Computed properties of HgAsSe2 (R-3m)

HgAsSe2 was derived from AuSbS2 (R-3m; itself made from MgO by substitution) by replacing Au by Hg, then replacing S by Se, then replacing Sb by As.

VASP relaxed the cell in PBE, with PBE PAW potentials (As, Se, Hg), a 450 eV cutoff, Gaussian smearing of 0.1 eV. A copy was also relaxed with the machine-learned potential PET-OMat-S.

Computing times, on virtual CPUs of a shared server
Method | k-points | One run
PBE (VASP) | 10×10×10 | 76 s on 1 CPU
r2SCAN (VASP) | 10×10×10 | 5.4 min on 1 CPU
PET-OMat-S | n/a | under 1 s on 1 CPU
One run is the wall time to compute the 4-atom cell from scratch, at fixed geometry with those k-points, plus any analysis of its bands, orbitals and charges, which differs between methods.

A machine-learned potential finds that this structure, once disturbed, distorts and gains at least 38 meV per atom. The density of states is a broadened average over interpolated bands, and can be 20% or more from the value at the Fermi level itself. The Fermi velocity is from interpolated bands, which at times puts it 10 to 20% too low.

The crystal is trigonal (R-3m). Its primitive cell in POSCAR format:
HgAsSe2
1.0
-3.9964 0 0
1.9982 -3.461 0
1.9982 1.1537 6.8862
Se As Hg
2 1 1
Direct
0.4804 0.7402 0.2205
0.5196 0.2598 0.7795
0 0 0
0 0.5 0.5

Property | PBE | PET-OMat-S
Formation energy (eV/atom) | −0.029 | −0.047
Volume per atom (Å³) | 23.81 | 23.85
Bulk modulus (GPa) | n/a | 52
Density of states at E_F (states/eV per atom) | 0.48 | n/a
Mean Fermi velocity (10⁵ m/s) | 7.0 | n/a

It has no band gap in PBE, and the states at the Fermi level are mainly Se p and Hg s.

At 0 K, PET-OMat-S finds it unstable, with imaginary vibration in a supercell of 16 atoms (down to 56i cm⁻¹).